Relaxed structures: FeF3

In FeF3, every Fe atom was replaced by Al, Co or Ni. Each began in the structure of FeF3, and the atoms and the lattice relaxed within its symmetry.

CoF3 (R-3c), spin-polarized, relaxed in r2SCAN (VASP):
{"group": "R-3c", "cell": {"a": 4.924, "c": 13.233}, "sites": [["Co", "6b", 0, 0, 0], ["F", "18e", 0, 0.3724, 0.25]]}

CoF3 (R-3c), spin-polarized, relaxed in PBEsol (GPAW) (doubtful):
{"group": "R-3c", "cell": {"a": 4.883, "c": 12.917}, "sites": [["Co", "6b", 0, 0, 0], ["F", "18e", 0, 0.3777, 0.75]]}

NiF3 (R-3c), spin-polarized, relaxed in r2SCAN (VASP):
{"group": "R-3c", "cell": {"a": 4.77, "c": 12.9}, "sites": [["F", "18e", 0, 0.3661, 0.75], ["Ni", "6b", 0, 0, 0]]}

NiF3 (R-3c), spin-polarized, relaxed in PBEsol (GPAW):
{"group": "R-3c", "cell": {"a": 4.774, "c": 12.898}, "sites": [["F", "18e", 0, 0.3646, 0.25], ["Ni", "6b", 0, 0, 0]]}

AlF3 (R-3c), held on the lattice of FeF3, relaxed in r2SCAN (VASP):
{"group": "R-3c", "cell": {"a": 5.022, "c": 13.464}, "sites": [["Al", "6b", 0, 0, 0], ["F", "18e", 0, 0.4995, 0.25]]}

AlF3 (R-3c), held on the lattice of FeF3, relaxed in PBEsol (GPAW):
{"group": "R-3c", "cell": {"a": 5.098, "c": 13.516}, "sites": [["Al", "6b", 0, 0, 0], ["F", "18e", 0, 0.4995, 0.75]]}
